Relaxed structures: GeAs2Te4

A uniaxial stress strained GeAs2Te4 along [11-20]. Positive strain is tensile. The atoms and the rest of the lattice relaxed, so that the only stress is the imposed one.

GeAs2Te4 (R-3m), relaxed in rev-vdW-DF2 (VASP):
{"group": "R-3m", "cell": {"a": 4.125, "c": 39.601}, "sites": [["As", "6c", 0, 0, 0.4246], ["Ge", "3a", 0, 0, 0], ["Te", "6c", 0, 0, 0.1311], ["Te", "6c", 0, 0, 0.2889]]}

GeAs2Te4 (R-3m), -2% uniaxial strain along [11-20], relaxed in rev-vdW-DF2 (VASP):
{"group": "C2/m", "cell": {"a": 7.171, "b": 4.043, "c": 13.519, "beta": 99.51}, "sites": [["As", "4i", 0.0759, 0.5, 0.7273], ["Ge", "2a", 0, 0, 0], ["Te", "4i", 0.1297, 0, 0.392], ["Te", "4i", 0.2106, 0.5, 0.1329]]}

GeAs2Te4 (R-3m), -2% uniaxial strain along [11-20], relaxed in r2SCAN+rVV10 (VASP):
{"group": "C2/m", "cell": {"a": 7.109, "b": 4.008, "c": 13.737, "beta": 99.26}, "sites": [["As", "4i", 0.0769, 0.5, 0.7332], ["Ge", "2a", 0, 0, 0], ["Te", "4i", 0.127, 0, 0.3829], ["Te", "4i", 0.2096, 0.5, 0.1293]]}

GeAs2Te4 (R-3m), -1% uniaxial strain along [11-20], relaxed in rev-vdW-DF2 (VASP):
{"group": "C2/m", "cell": {"a": 7.158, "b": 4.084, "c": 13.467, "beta": 99.87}, "sites": [["As", "4i", 0.0757, 0.5, 0.7268], ["Ge", "2a", 0, 0, 0], ["Te", "4i", 0.1304, 0, 0.3926], ["Te", "4i", 0.2109, 0.5, 0.1332]]}

GeAs2Te4 (R-3m), -1% uniaxial strain along [11-20], relaxed in r2SCAN+rVV10 (VASP):
{"group": "C2/m", "cell": {"a": 7.095, "b": 4.049, "c": 13.694, "beta": 99.62}, "sites": [["As", "4i", 0.0771, 0.5, 0.7329], ["Ge", "2a", 0, 0, 0], ["Te", "4i", 0.1276, 0, 0.3833], ["Te", "4i", 0.2098, 0.5, 0.1295]]}

GeAs2Te4 (R-3m), +1% uniaxial strain along [11-20], relaxed in rev-vdW-DF2 (VASP):
{"group": "C2/m", "cell": {"a": 7.133, "b": 4.167, "c": 13.362, "beta": 100.57}, "sites": [["As", "4i", 0.0751, 0.5, 0.7258], ["Ge", "2a", 0, 0, 0], ["Te", "4i", 0.1318, 0, 0.394], ["Te", "4i", 0.2114, 0.5, 0.1337]]}

GeAs2Te4 (R-3m), +1% uniaxial strain along [11-20], relaxed in r2SCAN+rVV10 (VASP):
{"group": "C2/m", "cell": {"a": 7.068, "b": 4.13, "c": 13.598, "beta": 100.34}, "sites": [["As", "4i", 0.0773, 0.5, 0.7319], ["Ge", "2a", 0, 0, 0], ["Te", "4i", 0.1288, 0, 0.3844], ["Te", "4i", 0.2102, 0.5, 0.13]]}

GeAs2Te4 (R-3m), +2% uniaxial strain along [11-20], relaxed in rev-vdW-DF2 (VASP):
{"group": "C2/m", "cell": {"a": 7.12, "b": 4.208, "c": 13.315, "beta": 100.95}, "sites": [["As", "4i", 0.0745, 0.5, 0.7253], ["Ge", "2a", 0, 0, 0], ["Te", "4i", 0.1326, 0, 0.3945], ["Te", "4i", 0.2118, 0.5, 0.134]]}

GeAs2Te4 (R-3m), +2% uniaxial strain along [11-20], relaxed in r2SCAN+rVV10 (VASP):
{"group": "C2/m", "cell": {"a": 7.055, "b": 4.171, "c": 13.55, "beta": 100.68}, "sites": [["As", "4i", 0.0774, 0.5, 0.7315], ["Ge", "2a", 0, 0, 0], ["Te", "4i", 0.1293, 0, 0.385], ["Te", "4i", 0.2104, 0.5, 0.1302]]}

GeAs2Te4 (R-3m), +2% uniaxial strain along [11-20], other dimensions held, relaxed in rev-vdW-DF2 (VASP):
{"group": "C2/m", "cell": {"a": 7.145, "b": 4.208, "c": 13.414, "beta": 100.23}, "sites": [["As", "4i", 0.0785, 0.5, 0.7269], ["Ge", "2a", 0, 0, 0], ["Te", "4i", 0.1269, 0, 0.3918], ["Te", "4i", 0.2101, 0.5, 0.1332]]}

GeAs2Te4 (R-3m), +2% uniaxial strain along [11-20], other dimensions held, relaxed in r2SCAN+rVV10 (VASP):
{"group": "C2/m", "cell": {"a": 7.083, "b": 4.171, "c": 13.626, "beta": 99.98}, "sites": [["As", "4i", 0.0823, 0.5, 0.733], ["Ge", "2a", 0, 0, 0], ["Te", "4i", 0.1224, 0, 0.3824], ["Te", "4i", 0.2083, 0.5, 0.1295]]}
